Computed properties of MnNiS2 (R3m)

MnNiS2 was modelled from MnNiTe2 (R3m; itself made from NiTe by substitution) by replacing Te by S.

rev-vdW-DF2: plane-wave DFT (VASP), gave the structure
LDA: all-electron DFT (FLEUR), at the rev-vdW-DF2 geometry

Computing times, on virtual CPUs of a shared server
Method | k-points | One run
rev-vdW-DF2 (VASP) | 12×12×12 | not given
LDA (FLEUR) | 12×12×12 | 15 min on 8 CPUs
One run is the wall time to compute the 4-atom cell from scratch, at fixed geometry with those k-points, plus any analysis of its bands, orbitals and charges, which differs between methods.

The density of states is a broadened average over interpolated bands, and can be 20% or more from the value at the Fermi level itself. The formation energy's elemental references include antiferromagnetic fcc Mn and the S8 molecule. The Fermi velocity is from interpolated bands, which at times puts it 10 to 20% too low. Bulk MnNiS2 was computed with parallel spins. At its relaxed geometry under rev-vdW-DF2, one antiparallel start ends about 40 meV per magnetic atom lower, so the moment, gap and stability given are not the ground state's.

Property | Method and value
Formation energy (eV/atom) | rev-vdW-DF2 gives −0.538
Spin moment per atom (μB) | rev-vdW-DF2 gives 0.58, LDA gives 0.48
Volume per atom (Å³) | rev-vdW-DF2 gives 16.89
Density of states at E_F (states/eV per atom) | rev-vdW-DF2 gives 0.80, LDA gives 0.78
Mean Fermi velocity (10⁵ m/s) | rev-vdW-DF2 gives 2.6, LDA gives 2.5

It has no band gap in rev-vdW-DF2, and the states at the Fermi level are mainly Mn d and Ni d.

The crystal is trigonal (R3m). Its primitive cell in POSCAR format:
MnNiS2
1.0
1.8262 3.1631 0
-1.8262 3.1631 0
0 -2.1087 5.8468
Mn Ni S
1 1 2
Direct
0.1245 0.1245 0.3735
0.8779 0.8779 0.6336
0.2486 0.2486 0.7459
0.749 0.749 0.247